Relaxed structures: BaAlGaO3F2

In BaAlGaO3F2, every F atom was replaced by H, Cl or Br. Each began in the structure of BaAlGaO3F2, and the atoms and the lattice relaxed within its symmetry.

BaAlGaO3H2 (P-62c), held on the lattice of BaAlGaO3F2, relaxed in PBEsol (VASP):
{"group": "P-62c", "cell": {"a": 5.407, "c": 8.206}, "sites": [["Al", "2d", "1/3", "2/3", 0.75], ["Ba", "2a", 0, 0, 0], ["Ga", "2c", "1/3", "2/3", 0.25], ["H", "4f", "1/3", "2/3", 0.0152], ["O", "6h", 0.0156, 0.6746, 0.75]]}
